Relaxed structures: KLuF4

One point defect at a time was put into KLuF4: Lu vacancy; K-on-Lu antisite. The perfect cell has 24 atoms. Its lattice was held, and the atoms relaxed.

KLuF4 (R-3m), relaxed in PBEsol (VASP):
{"group": "R-3m", "cell": {"a": 3.865, "c": 20.69}, "sites": [["F", "6c", 0, 0, 0.1006], ["F", "6c", 0, 0, 0.3546], ["K", "3b", 0, 0, 0.5], ["Lu", "3a", 0, 0, 0]]}

A neutral Lu vacancy in KLuF4 (R-3m), 24-atom cell, spin-polarized, relaxed in PBEsol (VASP):
23
Lattice="3.8649 6.6942 0 3.8649 -6.6942 0 3.8649 2.2314 -6.8966" pbc="T T T"
Lu 7.816 2.036 -6.86
F 6.392 3.52 -6.855
Lu 5.774 5.495 -6.769
F 5.817 1.002 -6.662
F 7.828 5.775 -6.689
F 7.81 -2.285 -6.49
F 9.746 0.997 -6.313
F 3.172 1.738 -4.921
F 5.971 -1.131 -4.803
F 7.667 2.012 -4.761
F 5.756 5.447 -4.662
K 5.48 1.101 -3.743
K 3.824 4.048 -3.718
K 3.961 -2.325 -3.467
K 5.501 7.534 -3.062
F 7.21 -0.486 -2.08
F 3.868 -0.071 -2.065
F 5.852 3.213 -2.123
F 5.894 -3.504 -1.989
F 4.458 5.923 -1.05
F 4.019 -2.275 -0.547
F 5.36 1.291 -0.061
Lu 2.155 -3.435 -0.027

A neutral K-on-Lu antisite in KLuF4 (R-3m), 24-atom cell, spin-polarized, relaxed in PBEsol (VASP):
{"group": "R-3m", "cell": {"a": 7.73, "c": 20.69}, "sites": [["F", "6c", 0, 0, 0.1166], ["F", "6c", 0, 0, 0.3698], ["F", "18h", 0.0065, 0.5033, 0.1023], ["F", "18h", 0.0368, 0.5184, 0.36], ["K", "3a", 0, 0, 0], ["K", "3b", 0, 0, 0.5], ["K", "9d", 0, 0.5, 0.5], ["Lu", "9e", 0, 0.5, 0]]}
